Relaxed structures from a DFT study of β-Ga2O3 (C2/m) with Ti on 4.17% of the Ga sites (1.6×10²¹ cm⁻³); periodic array of neutral dopants, site beside 6 O, at the undoped r2SCAN lattice

They can include metastable forms, forms that only their symmetry keeps from distorting, and reference structures, such as a clean host or a free molecule. Many lattices were held, and may come from another functional.

A doped cell (23 Ga, 36 O and 1 Ti atoms, net moment 0.9 μB), relaxed in r2SCAN on the undoped crystal's lattice:
60
Lattice="4.7396 4.5596 5.6432 -4.7396 4.5596 -5.6432 -7.5168 4.5596 5.6385" pbc="T T T"
Ga -4.043 4.562 -3.976
O -3.564 4.569 -2.198
Ga -6.832 7.599 -1.66
O -5.823 6.087 -1.359
Ga -3.927 6.06 -0.984
O -2.031 3.04 -0.353
O -8.173 7.599 -0.356
O -2.026 6.072 -0.338
O -10.235 9.122 0.337
O -4.086 4.557 0.365
O -4.094 7.599 0.394
Ga -8.358 6.077 1.034
Ga -8.358 9.121 1.034
Ga -2.177 1.53 1.058
Ga -2.177 4.55 1.058
Ga -2.201 7.599 1.063
O -0.272 1.548 1.394
O -0.272 4.531 1.394
O -6.451 6.066 1.38
O -0.292 7.599 1.379
O -6.451 9.133 1.38
Ga -5.465 7.599 1.645
Ti 0.893 3.04 1.725
Ga -5.426 4.56 1.66
Ga 0.696 6.077 1.667
O -2.57 3.04 2.213
O -2.543 6.072 2.212
O -8.712 7.599 2.198
O -2.543 9.127 2.212
O -8.769 10.667 2.18
O -4.945 4.55 3.427
O 1.176 6.07 3.445
O -4.941 7.599 3.393
O -4.945 10.649 3.427
O 1.194 3.04 3.551
Ga -2.07 6.075 3.981
Ga -8.218 7.599 3.972
Ga -2.07 9.124 3.981
Ga -8.244 10.642 3.954
O -7.227 6.069 4.234
O -7.227 9.13 4.234
O -7.236 12.159 4.234
O -1.083 4.552 4.284
O -1.081 7.599 4.279
Ga -5.304 6.077 4.545
Ga -5.304 9.122 4.545
Ga 0.831 7.599 4.592
Ga -5.329 12.159 4.594
Ga 0.813 4.579 4.66
O 2.714 4.567 5.306
O -3.414 6.068 5.275
O -3.414 9.131 5.275
O -5.433 7.599 5.878
O 0.654 6.082 6.008
O -5.496 10.637 5.98
Ga -3.562 7.599 6.632
O -1.686 7.599 7.02
Ga -0.686 6.079 7.303
O -4.03 9.092 7.823
Ga -3.505 9.116 9.598

A doped cell (23 Ga, 36 O and 1 Ti atoms, net moment 0.9 μB), relaxed in r2SCAN on the undoped crystal's lattice:
60
Lattice="4.7396 4.5596 5.6432 -4.7396 4.5596 -5.6432 -7.5168 4.5596 5.6385" pbc="T T T"
Ga -4.04 4.557 -3.981
O -3.57 4.558 -2.208
Ga -6.834 7.598 -1.668
O -5.828 6.083 -1.386
Ga -3.922 6.082 -1.054
O -2.034 3.04 -0.358
O -8.163 7.599 -0.356
O -2.039 6.078 -0.349
O -4.089 4.558 0.342
O -4.091 7.6 0.347
O -10.232 9.112 0.346
Ga -2.205 1.52 1.041
Ga -2.205 4.557 1.04
Ga -8.324 6.099 1.038
Ga -2.211 7.598 1.047
Ga -8.325 9.099 1.038
O -0.301 1.517 1.38
O -0.301 4.562 1.379
O -6.408 6.082 1.383
O -0.305 7.599 1.378
O -6.408 9.117 1.383
Ga 0.687 3.04 1.663
Ga -5.395 4.573 1.664
Ga 0.7 6.082 1.662
Ga -5.409 7.599 1.672
O -2.574 3.039 2.201
O -2.581 6.075 2.2
O -8.692 7.599 2.204
O -2.58 9.122 2.201
O -8.697 10.584 2.222
O 1.19 3.041 3.431
O -4.953 4.551 3.437
O 1.17 6.082 3.435
O -4.931 7.598 3.448
O -4.951 10.647 3.436
Ga -2.096 6.07 3.97
Ga -8.214 7.599 3.974
Ga -2.095 9.127 3.97
Ga -8.222 10.627 3.99
O -7.232 12.159 4.245
O -1.088 4.555 4.257
O -7.214 6.083 4.271
O -1.109 7.598 4.268
O -7.213 9.115 4.271
Ga 0.817 4.559 4.589
Ga -5.311 6.069 4.592
Ga 0.811 7.6 4.588
Ga -5.309 9.129 4.59
Ga -5.324 12.158 4.599
O 2.7 4.561 5.295
O -3.423 6.018 5.279
O -3.423 9.181 5.278
O 0.651 6.082 5.984
O -5.496 7.598 5.991
O -5.492 10.646 5.989
Ti -3.575 7.599 6.701
O -1.649 7.6 7.015
Ga -0.655 6.067 7.306
O -3.96 9.174 7.866
Ga -3.483 9.131 9.634
